Relaxed structures: Ga2Al5P4As3

One point defect at a time was put into Ga2Al5P4As3: Al vacancy (site 1 of 5); Al-on-As antisite (site 1 of 3). The perfect cell has 42 atoms. Its lattice was held, and the atoms relaxed.

A neutral Al vacancy (site 1 of 5) in Ga2Al5P4As3 (R3m), 42-atom cell, spin-polarized, relaxed in r2SCAN:
41
Lattice="5.8972 -3.4048 0 0 -6.8095 0 0 2.2698 -22.4608" pbc="T T T"
P 0 -4.537 -20.102
P 3.931 -4.536 -20.104
P 1.966 -1.133 -20.102
Ga 3.931 -6.803 -19.381
Ga 1.97 -3.404 -19.381
Ga 5.893 -3.404 -19.381
As 3.931 -6.804 -16.91
As 1.969 -3.406 -16.91
As 5.894 -3.406 -16.91
Al 1.965 -5.674 -16.06
Al 0 -2.269 -16.06
Al 3.931 -2.268 -16.06
P 1.964 -5.674 -13.678
P 0.001 -2.269 -13.678
P 3.931 -2.268 -13.678
Al 0 -4.538 -12.919
Al 3.931 -4.539 -12.921
Al 1.966 -1.134 -12.919
As 0 -4.538 -10.459
As 3.931 -4.538 -10.461
As 1.966 -1.133 -10.459
Ga 3.931 -6.808 -9.591
Ga 1.966 -3.403 -9.592
Ga 0 0.002 -9.592
As 1.966 -3.403 -7.15
As 0 0.002 -7.15
As 3.931 -6.808 -7.144
Al 1.964 -5.671 -6.285
Al 0.001 -2.266 -6.285
Al 3.931 -2.271 -6.284
P 1.964 -5.67 -3.916
P 0.002 -2.266 -3.916
P 3.931 -2.275 -3.915
Al 5.884 -7.936 -3.14
Al 3.931 -4.553 -3.126
Al 1.978 -1.126 -3.14
P 0.057 -4.574 -0.789
P 3.931 -4.516 -0.775
P 1.909 -1.169 -0.789
Al 1.978 -3.412 -0.004
Al 5.885 -3.412 -0.004

A neutral Al vacancy (site 1 of 5) in Ga2Al5P4As3 (R3m), 42-atom cell, spin-polarized, relaxed in PBEsol (doubtful):
41
Lattice="5.8896 -3.4003 0 0 -6.8007 0 0 2.2669 -22.4238" pbc="T T T"
P 3.926 -4.533 -20.295
P 0 -4.533 -20.088
P 1.963 -1.133 -20.088
Ga 3.926 -6.76 -19.433
Ga 1.998 -3.42 -19.433
Ga 5.855 -3.42 -19.433
As 3.926 -6.785 -16.943
As 1.977 -3.408 -16.944
As 5.876 -3.408 -16.944
Al 1.958 -5.67 -16.081
Al 0.006 -2.27 -16.081
Al 3.926 -2.261 -16.081
P 1.959 -5.67 -13.685
P 0.004 -2.269 -13.685
P 3.926 -2.263 -13.685
Al 5.889 -7.934 -12.918
Al 3.926 -4.535 -12.93
Al 1.964 -1.133 -12.918
As 3.926 -4.535 -10.452
As 5.888 -7.933 -10.444
As 1.965 -1.133 -10.444
Ga 3.926 -6.799 -9.552
Ga 1.964 -3.401 -9.56
Ga 5.889 -3.401 -9.56
As 3.926 -6.801 -7.105
As 1.964 -3.402 -7.116
As 5.889 -3.402 -7.116
Al 1.959 -5.666 -6.214
Al 0.005 -2.266 -6.214
Al 3.926 -2.273 -6.213
P 1.955 -5.664 -3.847
P 0.008 -2.263 -3.847
P 3.926 -2.276 -3.847
Al 5.87 -7.923 -3.037
Al 3.926 -4.558 -3.039
Al 1.983 -1.123 -3.037
P 5.837 -7.904 -0.681
P 3.926 -4.589 -0.682
P 2.016 -1.103 -0.681
Al 1.962 -3.399 -0.036
Al 0.001 0.001 -0.036

A neutral Al vacancy (site 1 of 5) in Ga2Al5P4As3 (R3m), 42-atom cell, spin-polarized, relaxed in r2SCAN+rVV10:
41
Lattice="5.8845 -3.3974 0 0 -6.7948 0 0 2.2649 -22.3997" pbc="T T T"
P 3.923 -4.525 -20.085
P 0 -4.527 -20.046
P 1.961 -1.129 -20.046
Ga 3.923 -6.782 -19.338
Ga 1.971 -3.399 -19.337
Ga 5.875 -3.399 -19.337
As 3.923 -6.785 -16.873
As 1.967 -3.398 -16.873
As 5.879 -3.398 -16.873
Al 1.96 -5.661 -16.023
Al 0.002 -2.263 -16.023
Al 3.923 -2.261 -16.024
P 1.96 -5.661 -13.643
P 0.002 -2.264 -13.643
P 3.923 -2.262 -13.644
Al -0.001 -4.528 -12.886
Al 3.923 -4.528 -12.89
Al 1.962 -1.13 -12.886
As -0.001 -4.527 -10.43
As 3.923 -4.528 -10.433
As 1.962 -1.13 -10.43
Ga 3.923 -6.792 -9.562
Ga 1.962 -3.395 -9.565
Ga 0 0.002 -9.565
As 3.923 -6.793 -7.122
As 1.961 -3.395 -7.131
As 0 0.002 -7.131
Al 1.959 -5.658 -6.263
Al 0.002 -2.261 -6.263
Al 3.923 -2.267 -6.262
P 1.958 -5.657 -3.898
P 0.004 -2.26 -3.898
P 3.923 -2.273 -3.897
Al 5.869 -7.918 -3.122
Al 3.923 -4.547 -3.104
Al 1.977 -1.123 -3.122
P 0.039 -4.555 -0.772
P 3.923 -4.538 -0.755
P 1.922 -1.158 -0.772
Al 1.976 -3.407 -0.003
Al 5.87 -3.407 -0.003

A neutral Al-on-As antisite (site 1 of 3) in Ga2Al5P4As3 (R3m), 42-atom cell, relaxed in r2SCAN:
42
Lattice="5.8972 -3.4048 0 0 -6.8095 0 0 2.2698 -22.4608" pbc="T T T"
Al 0.001 -4.539 -22.449
Al 3.931 -4.537 -22.439
Al 1.965 -1.134 -22.449
P 0.001 -4.54 -20.095
P 3.931 -4.538 -20.088
P 1.965 -1.136 -20.095
Ga 3.931 -6.811 -19.351
Ga 1.965 -3.404 -19.342
Ga 0.001 0.001 -19.342
As 3.931 -6.811 -16.921
As 1.965 -3.405 -16.907
As 0 0 -16.907
Al 1.971 -5.678 -16.074
Al 5.892 -5.678 -16.074
Al 3.931 -2.266 -16.073
P 1.978 -5.683 -13.716
P 5.885 -5.683 -13.716
P 3.931 -2.258 -13.715
Al 0.017 -4.551 -12.972
Al 3.931 -4.523 -12.971
Al 1.949 -1.147 -12.972
As 0.015 -4.55 -10.534
As 3.931 -4.526 -10.533
As 1.95 -1.146 -10.534
Ga 3.931 -6.815 -9.715
Ga 1.966 -3.407 -9.66
Ga 0 -0.002 -9.66
Al 3.931 -6.802 -7.327
As 1.969 -3.404 -7.169
As 5.894 -3.404 -7.169
Al 1.945 -5.666 -6.191
Al 0.02 -2.261 -6.191
Al 3.931 -2.29 -6.193
P 1.953 -5.665 -3.838
P 0.013 -2.26 -3.838
P 3.931 -2.28 -3.84
Al 5.891 -7.938 -3.09
Al 3.931 -4.544 -3.092
Al 1.972 -1.128 -3.09
P 5.893 -7.941 -0.731
P 3.931 -4.541 -0.733
P 1.97 -1.132 -0.731

A neutral Al-on-As antisite (site 1 of 3) in Ga2Al5P4As3 (R3m), 42-atom cell, relaxed in PBEsol (doubtful: it relaxed to a cell whose proportions differ from the given one's by over 8%):
42
Lattice="5.8896 -3.4003 0 0 -6.8007 0 0 2.2669 -22.4238" pbc="T T T"
Al 0.001 -4.534 -22.414
Al 3.926 -4.531 -22.402
Al 1.962 -1.133 -22.414
P 0.002 -4.535 -20.061
P 3.926 -4.532 -20.053
P 1.962 -1.135 -20.061
Ga 3.926 -6.802 -19.328
Ga 1.962 -3.4 -19.316
Ga 0.001 0.001 -19.316
As 3.926 -6.802 -16.902
As 1.963 -3.4 -16.884
As 0 0 -16.884
Al 1.969 -5.671 -16.047
Al 5.883 -5.671 -16.047
Al 3.926 -2.261 -16.047
P 1.978 -5.677 -13.691
P 5.875 -5.677 -13.691
P 3.926 -2.252 -13.69
Al 0.02 -4.547 -12.954
Al 3.926 -4.513 -12.953
Al 1.943 -1.146 -12.954
As 0.019 -4.546 -10.516
As 3.926 -4.516 -10.515
As 1.944 -1.146 -10.516
Ga 3.926 -6.806 -9.718
Ga 1.963 -3.402 -9.634
Ga 0 -0.002 -9.634
Al 3.926 -6.795 -7.33
As 1.966 -3.4 -7.153
As 5.887 -3.4 -7.153
Al 1.954 -5.664 -6.176
Al 0.009 -2.264 -6.176
Al 3.926 -2.274 -6.178
P 1.95 -5.658 -3.825
P 0.013 -2.257 -3.825
P 3.926 -2.278 -3.827
Al 5.881 -7.927 -3.083
Al 3.926 -4.54 -3.085
Al 1.971 -1.126 -3.083
P 5.885 -7.931 -0.726
P 3.926 -4.536 -0.728
P 1.968 -1.131 -0.726

A neutral Al-on-As antisite (site 1 of 3) in Ga2Al5P4As3 (R3m), 42-atom cell, relaxed in r2SCAN+rVV10:
42
Lattice="5.8845 -3.3974 0 0 -6.7948 0 0 2.2649 -22.3997" pbc="T T T"
Al 0.001 -4.529 -22.387
Al 3.923 -4.526 -22.377
Al 1.961 -1.131 -22.387
P 0.001 -4.53 -20.037
P 3.923 -4.528 -20.03
P 1.96 -1.133 -20.037
Ga 3.923 -6.796 -19.299
Ga 1.96 -3.397 -19.289
Ga 0.001 0.001 -19.289
As 3.923 -6.797 -16.877
As 1.961 -3.398 -16.861
As 0 -0.001 -16.861
Al 1.967 -5.666 -16.031
Al 5.879 -5.666 -16.031
Al 3.923 -2.261 -16.03
P 1.974 -5.673 -13.677
P 5.872 -5.673 -13.677
P 3.923 -2.254 -13.676
Al 0.018 -4.543 -12.937
Al 3.923 -4.514 -12.935
Al 1.944 -1.146 -12.937
As 0.017 -4.543 -10.505
As 3.923 -4.517 -10.503
As 1.944 -1.145 -10.505
Ga 3.923 -6.803 -9.695
Ga 1.962 -3.401 -9.631
Ga 0 -0.003 -9.631
Al 3.923 -6.783 -7.313
As 1.967 -3.397 -7.151
As 5.879 -3.397 -7.151
Al 1.942 -5.655 -6.176
Al 0.019 -2.258 -6.176
Al 3.923 -2.281 -6.178
P 1.948 -5.651 -3.827
P 0.014 -2.254 -3.827
P 3.923 -2.273 -3.83
Al 5.877 -7.919 -3.081
Al 3.923 -4.534 -3.085
Al 1.969 -1.124 -3.081
P 5.88 -7.923 -0.727
P 3.923 -4.531 -0.729
P 1.966 -1.129 -0.727
